Relaxed structures: LiPb

In LiPb, every Li atom was replaced by Mn, Zr or Hf. Each began in the structure of LiPb, and the atoms and the lattice relaxed within its symmetry.

MnPb (Pm-3m), spin-polarized, unstable to distortion according to a learned potential, relaxed in PBEsol (VASP):
{"group": "Pm-3m", "cell": {"a": 3.457}, "sites": [["Mn", "1a", 0, 0, 0], ["Pb", "1b", 0.5, 0.5, 0.5]]}

ZrPb (Pm-3m), unstable to distortion according to a learned potential, relaxed in PBEsol (VASP):
{"group": "Pm-3m", "cell": {"a": 3.585}, "sites": [["Pb", "1b", 0.5, 0.5, 0.5], ["Zr", "1a", 0, 0, 0]]}

HfPb (Pm-3m), unstable to distortion according to a learned potential, relaxed in PBEsol (VASP):
{"group": "Pm-3m", "cell": {"a": 3.562}, "sites": [["Hf", "1a", 0, 0, 0], ["Pb", "1b", 0.5, 0.5, 0.5]]}

ZrPb (Pm-3m), held on the lattice of LiPb, relaxed in PBEsol (VASP):
{"group": "Pm-3m", "cell": {"a": 3.51}, "sites": [["Pb", "1b", 0.5, 0.5, 0.5], ["Zr", "1a", 0, 0, 0]]}
